Relaxed structures: Ga2AsSb

One point defect at a time was put into Ga2AsSb: As vacancy; Sb vacancy. The perfect cell has 28 atoms. Its lattice was held, and the atoms relaxed.

A neutral As vacancy in Ga2AsSb (R3m), 28-atom cell, relaxed in r2SCAN:
{"group": "R3", "cell": {"a": 11.053, "c": 20.49}, "sites": [["As", "9b", 0.0438, 0.8077, 0.9027], ["As", "9b", 0.1412, 0.4312, 0.2373], ["Ga", "3a", 0, 0, 0.2297], ["Ga", "3a", 0, 0, 0.868], ["Ga", "9b", 0.0431, 0.8101, 0.531], ["Ga", "9b", 0.0542, 0.8095, 0.0228], ["Ga", "9b", 0.1419, 0.4264, 0.8711], ["Ga", "9b", 0.1444, 0.4203, 0.3568], ["Sb", "3a", 0, 0, 0.738], ["Sb", "9b", 0.038, 0.8366, 0.3998], ["Sb", "9b", 0.1446, 0.4242, 0.7392]]}

A neutral As vacancy in Ga2AsSb (R3m), 28-atom cell, relaxed in PBEsol:
{"group": "R3", "cell": {"a": 11.026, "c": 20.42}, "sites": [["As", "9b", 0.0426, 0.2352, 0.4294], ["As", "9b", 0.14, 0.7095, 0.7646], ["Ga", "3a", 0, 0, 0.1322], ["Ga", "3a", 0, 0, 0.7642], ["Ga", "9b", 0.0488, 0.2398, 0.7948], ["Ga", "9b", 0.0591, 0.2476, 0.3095], ["Ga", "9b", 0.1413, 0.7201, 0.644], ["Ga", "9b", 0.1437, 0.7088, 0.1367], ["Sb", "3a", 0, 0, 0.2621], ["Sb", "9b", 0.0529, 0.2416, 0.9269], ["Sb", "9b", 0.1748, 0.7029, 0.2686]]}

A neutral Sb vacancy in Ga2AsSb (R3m), 28-atom cell, relaxed in r2SCAN:
{"group": "R3", "cell": {"a": 11.053, "c": 20.49}, "sites": [["As", "3a", 0, 0, 0.0875], ["As", "9b", 0.048, 0.8066, 0.757], ["As", "9b", 0.1485, 0.4342, 0.0894], ["Ga", "3a", 0, 0, 0.2078], ["Ga", "3a", 0, 0, 0.7412], ["Ga", "9b", 0.0489, 0.8136, 0.381], ["Ga", "9b", 0.0583, 0.8143, 0.879], ["Ga", "9b", 0.1384, 0.4272, 0.7184], ["Ga", "9b", 0.1756, 0.0329, 0.543], ["Sb", "9b", 0.0667, 0.8125, 0.252], ["Sb", "9b", 0.1391, 0.4109, 0.5882]]}

A neutral Sb vacancy in Ga2AsSb (R3m), 28-atom cell, relaxed in PBEsol:
{"group": "R3", "cell": {"a": 11.026, "c": 20.42}, "sites": [["As", "3a", 0, 0, 0.9131], ["As", "9b", 0.0476, 0.2323, 0.5768], ["As", "9b", 0.139, 0.7142, 0.9098], ["Ga", "3a", 0, 0, 0.2595], ["Ga", "3a", 0, 0, 0.7925], ["Ga", "9b", 0.0316, 0.171, 0.4567], ["Ga", "9b", 0.0447, 0.2398, 0.948], ["Ga", "9b", 0.1471, 0.7153, 0.2858], ["Ga", "9b", 0.1477, 0.7256, 0.7875], ["Sb", "9b", 0.0622, 0.2575, 0.0785], ["Sb", "9b", 0.1468, 0.7357, 0.4151]]}
